Relaxed structures: TiAl2

The outermost plane of Al on both faces of a (001) film of TiAl2 was replaced by Si, Ge or Pt. The film has 12 atoms in its cell. They relaxed, at the in-plane lattice that an earlier step gave it.

A (001) film of TiAl2, about 12 Å thick, relaxed in PBEsol (VASP):
12
Lattice="3.9342 0 0 0 3.9342 0 0 0 23.2097" pbc="T T F"
Al 0 0 6.479
Ti 1.967 1.967 6.761
Al 1.967 0 8.573
Al 0 1.967 8.573
Ti 1.967 1.967 10.475
Al 0 0 10.668
Al 0 1.967 12.541
Ti 1.967 0 12.735
Al 0 0 14.637
Al 1.967 1.967 14.637
Ti 1.967 0 16.449
Al 0 1.967 16.731

A (001) film of TiAl2, about 12 Å thick, with Si for the outermost Al, relaxed in PBEsol (VASP):
12
Lattice="3.9342 0 0 0 3.9342 0 0 0 23.2523" pbc="T T F"
Si 0 0 6.619
Ti 1.967 1.967 6.758
Al 1.967 0 8.605
Al 0 1.967 8.606
Ti 1.967 1.967 10.489
Al 0 0 10.696
Al 0 1.967 12.556
Ti 1.967 0 12.764
Al 0 0 14.646
Al 1.967 1.967 14.648
Ti 1.967 0 16.495
Si 0 1.967 16.633

A (001) film of TiAl2, about 12 Å thick, with Ge for the outermost Al, relaxed in PBEsol (VASP):
12
Lattice="3.9342 0 0 0 3.9342 0 0 0 23.2523" pbc="T T F"
Ge 0 0 6.499
Ti 1.967 1.967 6.762
Al 1.967 0 8.615
Al 0 1.967 8.617
Ti 1.967 1.967 10.488
Al 0 0 10.697
Al 0 1.967 12.555
Ti 1.967 0 12.764
Al 0 0 14.635
Al 1.967 1.967 14.637
Ti 1.967 0 16.49
Ge 0 1.967 16.753

A (001) film of TiAl2, about 12 Å thick, with Pt for the outermost Al, relaxed in PBEsol (VASP):
12
Lattice="3.9342 0 0 0 3.9342 0 0 0 23.2523" pbc="T T F"
Ti 1.967 1.967 6.571
Pt 0 0 6.863
Al 1.967 0 8.54
Al 0 1.967 8.537
Ti 1.967 1.967 10.491
Al 0 0 10.678
Al 0 1.967 12.574
Ti 1.967 0 12.762
Al 0 0 14.715
Al 1.967 1.967 14.713
Pt 0 1.967 16.389
Ti 1.967 0 16.681
